Computed properties of Fe3Co2Pt (P-3m1)

Fe3Co2Pt was derived from Fe3Co2Pd (P-3m1; itself made from CoFe by substitution) by replacing Pd by Pt.

Method
PBEsol: plane-wave DFT (GPAW), gave the structure
MACE-MPA-0: machine-learned potential, relaxed for itself
r2SCAN: meta-GGA DFT (VASP), at the PBEsol geometry

Computing times, on virtual CPUs of a shared server
Method | k-points | One run
PBEsol (GPAW) | 11×11×8 | 2.2 min on 8 CPUs
r2SCAN (VASP) | 11×11×8 | not given
MACE-MPA-0 | n/a | under 1 s on 1 CPU
One run is the wall time to compute the 6-atom cell from scratch, at fixed geometry with those k-points, plus any analysis of its bands, orbitals and charges, which differs between methods.

A machine-learned potential finds that this structure, once disturbed, distorts and gains at least 14 meV per atom. The density of states is a broadened average over interpolated bands, and can be 20% or more from the value at the Fermi level itself. The spins were started parallel, and another order may lie lower.

Properties
Formation energy (eV/atom): PBEsol gives −0.003, MACE-MPA-0 gives −0.055
Spin moment per atom (μB): PBEsol gives 2.04, r2SCAN gives 2.22
Volume per atom (Å³): PBEsol gives 12.00, MACE-MPA-0 gives 12.61
Bulk modulus (GPa): MACE-MPA-0 gives 212
Density of states at E_F (states/eV per atom): PBEsol gives 1.06, r2SCAN gives 0.83

It has no band gap in PBEsol, and the states at the Fermi level are mainly Fe d and Co d.

Stability
At 0 K, MACE-MPA-0 finds no imaginary vibration in a supercell of 48 atoms.

Structure
The crystal is trigonal, P-3m1 (No. 164), with a = 4.059 Å, c = 5.046 Å. Its sites are Fe 1a (0, 0, 0), 2d (2/3, 1/3, 0.294); Co 2d (1/3, 2/3, 0.183); Pt 1b (0, 0, 1/2).